Relaxed structures: In2Al2N3Sb

Biaxial strain was applied to In2Al2N3Sb in the (0001) plane. Positive strain is tensile. Indices refer to the conventional cell of the ordered crystal (P3m1). The atoms and the rest of the lattice relaxed, so that the only stress is the imposed one.

In2Al2N3Sb (P3m1), -1% biaxial strain in the (0001) plane, relaxed in r2SCAN+D3(BJ) (VASP):
{"group": "P3m1", "cell": {"a": 3.179, "c": 14.705}, "sites": [["Al", "1b", "1/3", "2/3", 0.0483], ["Al", "1b", "1/3", "2/3", 0.4263], ["In", "1c", "2/3", "1/3", 0.2386], ["In", "1c", "2/3", "1/3", 0.8593], ["N", "1b", "1/3", "2/3", 0.1755], ["N", "1c", "2/3", "1/3", 0.0112], ["N", "1c", "2/3", "1/3", 0.3882], ["Sb", "1b", "1/3", "2/3", 0.6125]]}

In2Al2N3Sb (P3m1), -1% biaxial strain in the (0001) plane, relaxed in rev-vdW-DF2 (VASP):
{"group": "P3m1", "cell": {"a": 3.207, "c": 14.735}, "sites": [["Al", "1b", "1/3", "2/3", 0.0473], ["Al", "1b", "1/3", "2/3", 0.4272], ["In", "1c", "2/3", "1/3", 0.2386], ["In", "1c", "2/3", "1/3", 0.8569], ["N", "1b", "1/3", "2/3", 0.1754], ["N", "1c", "2/3", "1/3", 0.0104], ["N", "1c", "2/3", "1/3", 0.3892], ["Sb", "1b", "1/3", "2/3", 0.6149]]}

In2Al2N3Sb (P3m1), -2% biaxial strain in the (0001) plane, relaxed in r2SCAN+D3(BJ) (VASP):
{"group": "P3m1", "cell": {"a": 3.147, "c": 14.747}, "sites": [["Al", "1b", "1/3", "2/3", 0.0481], ["Al", "1b", "1/3", "2/3", 0.4272], ["In", "1c", "2/3", "1/3", 0.2394], ["In", "1c", "2/3", "1/3", 0.8592], ["N", "1b", "1/3", "2/3", 0.1748], ["N", "1c", "2/3", "1/3", 0.0103], ["N", "1c", "2/3", "1/3", 0.3883], ["Sb", "1b", "1/3", "2/3", 0.6126]]}

In2Al2N3Sb (P3m1), -2% biaxial strain in the (0001) plane, relaxed in rev-vdW-DF2 (VASP):
{"group": "P3m1", "cell": {"a": 3.174, "c": 14.772}, "sites": [["Al", "1b", "1/3", "2/3", 0.0471], ["Al", "1b", "1/3", "2/3", 0.4282], ["In", "1c", "2/3", "1/3", 0.2395], ["In", "1c", "2/3", "1/3", 0.8567], ["N", "1b", "1/3", "2/3", 0.1746], ["N", "1c", "2/3", "1/3", 0.0094], ["N", "1c", "2/3", "1/3", 0.3894], ["Sb", "1b", "1/3", "2/3", 0.6152]]}

In2Al2N3Sb (P3m1), -3% biaxial strain in the (0001) plane, relaxed in r2SCAN+D3(BJ) (VASP):
{"group": "P3m1", "cell": {"a": 3.115, "c": 14.785}, "sites": [["Al", "1b", "1/3", "2/3", 0.048], ["Al", "1b", "1/3", "2/3", 0.428], ["In", "1c", "2/3", "1/3", 0.2403], ["In", "1c", "2/3", "1/3", 0.859], ["N", "1b", "1/3", "2/3", 0.1741], ["N", "1c", "2/3", "1/3", 0.0093], ["N", "1c", "2/3", "1/3", 0.3884], ["Sb", "1b", "1/3", "2/3", 0.6128]]}

In2Al2N3Sb (P3m1), -3% biaxial strain in the (0001) plane, relaxed in rev-vdW-DF2 (VASP):
{"group": "P3m1", "cell": {"a": 3.142, "c": 14.811}, "sites": [["Al", "1b", "1/3", "2/3", 0.0469], ["Al", "1b", "1/3", "2/3", 0.4291], ["In", "1c", "2/3", "1/3", 0.2403], ["In", "1c", "2/3", "1/3", 0.8566], ["N", "1b", "1/3", "2/3", 0.1739], ["N", "1c", "2/3", "1/3", 0.0084], ["N", "1c", "2/3", "1/3", 0.3894], ["Sb", "1b", "1/3", "2/3", 0.6155]]}

In2Al2N3Sb (P3m1), -3% biaxial strain in the (0001) plane, other dimensions held, relaxed in r2SCAN+D3(BJ) (VASP):
{"group": "P3m1", "cell": {"a": 3.115, "c": 14.657}, "sites": [["Al", "1b", "1/3", "2/3", 0.0468], ["Al", "1b", "1/3", "2/3", 0.4292], ["In", "1c", "2/3", "1/3", 0.2403], ["In", "1c", "2/3", "1/3", 0.8568], ["N", "1b", "1/3", "2/3", 0.1739], ["N", "1c", "2/3", "1/3", 0.0082], ["N", "1c", "2/3", "1/3", 0.3896], ["Sb", "1b", "1/3", "2/3", 0.6151]]}

In2Al2N3Sb (P3m1), -3% biaxial strain in the (0001) plane, other dimensions held, relaxed in rev-vdW-DF2 (VASP):
{"group": "P3m1", "cell": {"a": 3.142, "c": 14.689}, "sites": [["Al", "1b", "1/3", "2/3", 0.0459], ["Al", "1b", "1/3", "2/3", 0.4301], ["In", "1c", "2/3", "1/3", 0.2404], ["In", "1c", "2/3", "1/3", 0.8547], ["N", "1b", "1/3", "2/3", 0.1738], ["N", "1c", "2/3", "1/3", 0.0074], ["N", "1c", "2/3", "1/3", 0.3905], ["Sb", "1b", "1/3", "2/3", 0.6172]]}
